Relaxed structures: BaCd11

In BaCd11, one Cd atom in 22 (site 2 of 3) was replaced by Ag, In or Hg. All runs used one cell of 24 atoms, in which the atoms and the lattice relaxed.

BaCd11 (I41/amd), relaxed in PBEsol (Quantum ESPRESSO):
{"group": "I4_1/amd", "origin": 2, "cell": {"a": 11.86, "c": 7.667}, "sites": [["Ba", "4b", 0, 0.25, 0.375], ["Cd", "4a", 0, 0.25, 0.875], ["Cd", "8c", 0, 0, 0], ["Cd", "32i", 0.1211, 0.0454, 0.6759]]}

Ag substituting for Cd (site 2 of 3) in BaCd11 (I41/amd), 1 in 22, relaxed in r2SCAN (VASP):
{"group": "I-4m2", "cell": {"a": 12.055, "c": 7.736}, "sites": [["Ag", "2d", 0, 0.5, 0.75], ["Ba", "2a", 0, 0, 0], ["Ba", "2c", 0, 0.5, 0.25], ["Cd", "2b", 0, 0, 0.5], ["Cd", "8i", 0, 0.256, 0.6249], ["Cd", "16j", 0.1205, 0.2955, 0.9481], ["Cd", "16j", 0.1215, 0.2036, 0.3032]]}

Ag substituting for Cd (site 2 of 3) in BaCd11 (I41/amd), 1 in 22, relaxed in PBEsol (Quantum ESPRESSO):
{"group": "I-4m2", "cell": {"a": 11.846, "c": 7.612}, "sites": [["Ag", "2d", 0, 0.5, 0.75], ["Ba", "2a", 0, 0, 0], ["Ba", "2c", 0, 0.5, 0.25], ["Cd", "2b", 0, 0, 0.5], ["Cd", "8i", 0, 0.2559, 0.625], ["Cd", "16j", 0.1204, 0.2957, 0.9487], ["Cd", "16j", 0.1214, 0.2033, 0.3028]]}

In substituting for Cd (site 2 of 3) in BaCd11 (I41/amd), 1 in 22, relaxed in r2SCAN (VASP):
{"group": "I-4m2", "cell": {"a": 12.072, "c": 7.843}, "sites": [["Ba", "2a", 0, 0, 0], ["Ba", "2c", 0, 0.5, 0.25], ["Cd", "2b", 0, 0, 0.5], ["Cd", "8i", 0, 0.2461, 0.6254], ["Cd", "16j", 0.121, 0.2058, 0.3013], ["Cd", "16j", 0.122, 0.2946, 0.948], ["In", "2d", 0, 0.5, 0.75]]}

In substituting for Cd (site 2 of 3) in BaCd11 (I41/amd), 1 in 22, relaxed in PBEsol (Quantum ESPRESSO):
{"group": "I-4m2", "cell": {"a": 11.876, "c": 7.705}, "sites": [["Ba", "2a", 0, 0, 0], ["Ba", "2c", 0, 0.5, 0.25], ["Cd", "2b", 0, 0, 0.5], ["Cd", "8i", 0, 0.2466, 0.625], ["Cd", "16j", 0.1209, 0.2053, 0.3009], ["Cd", "16j", 0.1217, 0.2947, 0.9488], ["In", "2d", 0, 0.5, 0.75]]}

Hg substituting for Cd (site 2 of 3) in BaCd11 (I41/amd), 1 in 22, relaxed in r2SCAN (VASP):
{"group": "I-4m2", "cell": {"a": 12.085, "c": 7.782}, "sites": [["Ba", "2a", 0, 0, 0], ["Ba", "2c", 0, 0.5, 0.25], ["Cd", "2b", 0, 0, 0.5], ["Cd", "8i", 0, 0.2489, 0.6259], ["Cd", "16j", 0.1211, 0.2058, 0.3022], ["Cd", "16j", 0.1213, 0.2942, 0.9486], ["Hg", "2d", 0, 0.5, 0.75]]}

Hg substituting for Cd (site 2 of 3) in BaCd11 (I41/amd), 1 in 22, relaxed in PBEsol (Quantum ESPRESSO):
{"group": "I-4m2", "cell": {"a": 11.875, "c": 7.656}, "sites": [["Ba", "2a", 0, 0, 0], ["Ba", "2c", 0, 0.5, 0.25], ["Cd", "2b", 0, 0, 0.5], ["Cd", "8i", 0, 0.2493, 0.6256], ["Cd", "16j", 0.121, 0.2052, 0.3015], ["Cd", "16j", 0.1212, 0.2948, 0.949], ["Hg", "2d", 0, 0.5, 0.75]]}
